Relaxed structures: AlB5N6

In AlB5N6, every B atom was replaced by Ga or In. Each began in the structure of AlB5N6, and the atoms and the lattice relaxed within its symmetry.

AlB5N6 (R3), relaxed in r2SCAN (VASP):
{"group": "R3", "cell": {"a": 4.596, "c": 12.996}, "sites": [["Al", "3a", 0, 0, 0.0057], ["B", "3a", 0, 0, 0.3336], ["B", "3a", 0, 0, 0.6688], ["B", "9b", 0.0009, 0.6536, 0.165], ["N", "3a", 0, 0, 0.2039], ["N", "3a", 0, 0, 0.5437], ["N", "3a", 0, 0, 0.867], ["N", "9b", 0.0027, 0.625, 0.0442]]}

AlB5N6 (R3), relaxed in GAM (VASP):
{"group": "R3", "cell": {"a": 4.609, "c": 13.051}, "sites": [["Al", "3a", 0, 0, 0.005], ["B", "3a", 0, 0, 0.334], ["B", "3a", 0, 0, 0.669], ["B", "9b", 0.0006, 0.6539, 0.1649], ["N", "3a", 0, 0, 0.2041], ["N", "3a", 0, 0, 0.5437], ["N", "3a", 0, 0, 0.8668], ["N", "9b", 0.0027, 0.6264, 0.0442]]}

AlB5N6 (R3), relaxed in LDA (Quantum ESPRESSO):
{"group": "R3", "cell": {"a": 4.561, "c": 12.894}, "sites": [["Al", "3a", 0, 0, 0.9941], ["B", "3a", 0, 0, 0.3314], ["B", "3a", 0, 0, 0.6669], ["B", "9b", 0.014, 0.6794, 0.1683], ["N", "3a", 0, 0, 0.1334], ["N", "3a", 0, 0, 0.4561], ["N", "3a", 0, 0, 0.7961], ["N", "9b", 0.0463, 0.7101, 0.289]]}

AlGa5N6 (R3), relaxed in r2SCAN (VASP):
{"group": "R3", "cell": {"a": 5.497, "c": 15.485}, "sites": [["Al", "3a", 0, 0, 0.0005], ["Ga", "3a", 0, 0, 0.3346], ["Ga", "3a", 0, 0, 0.6664], ["Ga", "9b", 0.0006, 0.6652, 0.5002], ["N", "3a", 0, 0, 0.2087], ["N", "3a", 0, 0, 0.5402], ["N", "3a", 0, 0, 0.8778], ["N", "9b", 0.0089, 0.6679, 0.7071]]}

AlGa5N6 (R3), relaxed in GAM (VASP):
{"group": "R3", "cell": {"a": 5.594, "c": 15.749}, "sites": [["Al", "3a", 0, 0, 0.9993], ["Ga", "3a", 0, 0, 0.3334], ["Ga", "3a", 0, 0, 0.6659], ["Ga", "9b", 0.0021, 0.6682, 0.833], ["N", "3a", 0, 0, 0.1214], ["N", "3a", 0, 0, 0.4598], ["N", "3a", 0, 0, 0.7916], ["N", "9b", 0.0012, 0.678, 0.9599]]}

AlGa5N6 (R3), relaxed in LDA (Quantum ESPRESSO):
{"group": "R3", "cell": {"a": 5.444, "c": 15.352}, "sites": [["Al", "3a", 0, 0, 0.0005], ["Ga", "3a", 0, 0, 0.3343], ["Ga", "3a", 0, 0, 0.6665], ["Ga", "9b", 0.0006, 0.6656, 0.5002], ["N", "3a", 0, 0, 0.2085], ["N", "3a", 0, 0, 0.5405], ["N", "3a", 0, 0, 0.8773], ["N", "9b", 0.0073, 0.6676, 0.7073]]}

AlIn5N6 (R3), relaxed in r2SCAN (VASP):
{"group": "R3", "cell": {"a": 6.014, "c": 16.8}, "sites": [["Al", "3a", 0, 0, 0.0002], ["In", "3a", 0, 0, 0.3388], ["In", "3a", 0, 0, 0.6639], ["In", "9b", 0.0007, 0.658, 0.5005], ["N", "3a", 0, 0, 0.212], ["N", "3a", 0, 0, 0.5353], ["N", "3a", 0, 0, 0.8857], ["N", "9b", 0.0342, 0.6726, 0.7042]]}

AlIn5N6 (R3), relaxed in LDA (Quantum ESPRESSO):
{"group": "R3", "cell": {"a": 5.933, "c": 16.612}, "sites": [["Al", "3a", 0, 0, 0.0002], ["In", "3a", 0, 0, 0.3384], ["In", "3a", 0, 0, 0.664], ["In", "9b", 0.001, 0.6587, 0.5003], ["N", "3a", 0, 0, 0.2118], ["N", "3a", 0, 0, 0.5359], ["N", "3a", 0, 0, 0.8852], ["N", "9b", 0.032, 0.6721, 0.7045]]}
